Computed properties of Ti2PbSnO6 (Pmm2)

This crystal was built from Sc2PbSnO6 (Pmm2; itself made from BiFeO3 by substitution) by replacing Sc by Ti.

We optimised the atoms and lattice with plane-wave PBEsol in VASP, keeping the symmetry. For comparison we relaxed it with the machine-learned potential SevenNet-l3i5.

Computing times, on virtual CPUs of a shared server
Method | k-points | One run
PBEsol (VASP) | 9×4×5 | 3 min on 8 CPUs
SevenNet-l3i5 | n/a | under 1 s on 1 CPU
One run is the wall time to compute the 10-atom cell from scratch, at fixed geometry with those k-points, plus any analysis of its bands, orbitals and charges, which differs between methods.

An atom moved by 1.2 Å as the cell relaxed, so its bonds may not be those that it was built with. The cell's proportions changed by 39% as it relaxed. A machine-learned potential finds that this structure, once disturbed, distorts and gains at least 310 meV per atom. The density of states is a broadened average over interpolated bands, and can be 20% or more from the value at the Fermi level itself. PBEsol often misses the gap of magnetic compounds like this one. The spins were started parallel, and another order may lie lower.

The crystal is orthorhombic (Pmm2). Its primitive cell in extended XYZ format, in Å:
10
Lattice="3.0613 0 0 0 9.0758 0 0 0 6.9446" pbc="T T T"
O 0 0 2.94
O 0 2.262 5.158
O 1.531 0 6.056
O 0 4.538 6.476
O 0 6.813 5.158
O 1.531 4.538 4.24
Ti 1.531 3.254 5.591
Ti 1.531 5.822 5.591
Sn 0 0 4.82
Pb 0 4.538 2.001

At 0 K, SevenNet-l3i5 finds it unstable, with imaginary vibration at the zone centre (down to 109i cm⁻¹).

Property | PBEsol | SevenNet-l3i5
Formation energy (eV/atom) | −1.751 | −1.697
Spin moment per atom (μB) | 0.06 | n/a
Volume per atom (Å³) | 19.29 | 20.86
Density of states at E_F (states/eV per atom) | 0.39 | n/a

It has no band gap in PBEsol, and the states at the Fermi level are mainly Ti d and O p.